Trigonal GeAs2S2Te2 from first principles

GeAs2S2Te2 was modelled from GeSb2S2Te2 (R3m; itself made from GeSb2Te4 by substitution) by replacing Sb by As.

Method
Structure relaxed by rev-vdW-DF2 in the program VASP.

Computing times, on virtual CPUs of a shared server
Method | k-points | One run
rev-vdW-DF2 (VASP) | 11×11×11 | 2.5 min on 8 CPUs
r2SCAN+rVV10 (VASP) | 11×11×11 | 11 min on 2 CPUs
One run is the wall time to compute the 7-atom cell from scratch, at fixed geometry with those k-points, plus any analysis of its bands, orbitals and charges, which differs between methods.

A machine-learned potential finds that this structure, once disturbed, distorts and gains at least 40 meV per atom.

Properties
Property | rev-vdW-DF2
Volume per atom (Å³) | 23.76

Structure
The crystal is trigonal (R3m). Its primitive cell in POSCAR format:
GeAs2S2Te2
1.0
-1.9436 3.3664 0
1.9436 3.3664 0
-1.9436 -1.1221 -12.711
S Ge As Te
2 1 2 2
Direct
0.4413 0.1173 0.676
0.7108 0.5783 0.8675
0.0127 0.9746 0.9619
0.1391 0.7219 0.5828
0.85 0.3001 0.4501
0.562 0.876 0.314
0.2841 0.4318 0.1476

Ge has 3 S at 2.54 and 3 Te at 3.26 Å.